Monoclinic CaMg5Sn6 from first principles

The starting structure is a calculated one from the Alexandria database (agm006088914).

The geometry is from r2SCAN (our DFT code, 500 eV cutoff) under symmetry constraints. Values from PBEsol (our DFT code) follow a separate relaxation.

Computing times, on virtual CPUs of a shared AMD EPYC server
Method | k-points | One run
r2SCAN (our DFT code) | 5×5×8 | 2.8 min on 1 CPU
r2SCAN (VASP) | 5×5×8 | not given
PBEsol (our DFT code) | 5×5×8 | 94 s on 1 CPU
r2SCAN (our DFT code, second run) | 5×5×8 | 81 s on 1 CPU
HSE06 (our DFT code) | 5×5×8 | 62 s on 12 CPUs
One run is the wall time to compute the 12-atom cell from scratch, at fixed geometry with those k-points, plus any analysis of its bands, orbitals and charges, which differs between methods.

The density of states is a broadened average over interpolated bands, and can be 20% or more from the value at the Fermi level itself.

The crystal is monoclinic (C2/m). Its primitive cell in extended XYZ format, in Å:
12
Lattice="4.943 -7.2472 0.0383 4.943 7.2472 0.0383 -2.25 0 4.0312" pbc="T T T"
Mg 3.818 0 2.054
Mg 4.943 -2.387 0.038
Mg 4.943 2.387 0.038
Mg 3.818 -4.71 2.054
Mg 3.818 4.71 2.054
Ca 0 0 0
Sn 0.866 0 3.101
Sn 6.77 0 1.007
Sn 5.697 -2.443 3.067
Sn 1.939 2.443 1.041
Sn 1.939 -2.443 1.041
Sn 5.697 2.443 3.067

Formation energy (eV/atom): r2SCAN gives −0.183, PBEsol gives −0.260
Volume per atom (Å³): r2SCAN gives 24.17, PBEsol gives 23.78
Bulk modulus (GPa): PBEsol gives 48
Density of states within 0.4 eV of E_F (states/eV per atom): r2SCAN gives 0.39, PBEsol gives 0.43
Shear modulus (GPa): PBEsol gives 14
Debye temperature from elasticity (K): PBEsol gives 194
Highest phonon at Γ (cm⁻¹): PBEsol gives 203

It has no band gap in r2SCAN, and the states at the Fermi level are mainly Sn p. It has none in HSE06 either.

At 0 K, PBEsol finds no imaginary vibration at the zone centre. The machine-learned potential MACE-MPA-0 relaxes the crystal into a higher symmetry, or very nearly so.